Relaxed structures: Ge7S2Se5

In Ge7S2Se5, every Ge atom was replaced by Cd, Sn or Pb. Each began in the structure of Ge7S2Se5, and the atoms and the lattice relaxed within its symmetry.

Sn7S2Se5 (R-3m), held on the lattice of Ge7S2Se5, relaxed in PBE (VASP):
{"group": "R-3m", "cell": {"a": 3.959, "c": 67.851}, "sites": [["S", "6c", 0, 0, 0.2867], ["Se", "3a", 0, 0, 0], ["Se", "6c", 0, 0, 0.1422], ["Se", "6c", 0, 0, 0.4266], ["Sn", "3b", 0, 0, 0.5], ["Sn", "6c", 0, 0, 0.0689], ["Sn", "6c", 0, 0, 0.2156], ["Sn", "6c", 0, 0, 0.3578]]}
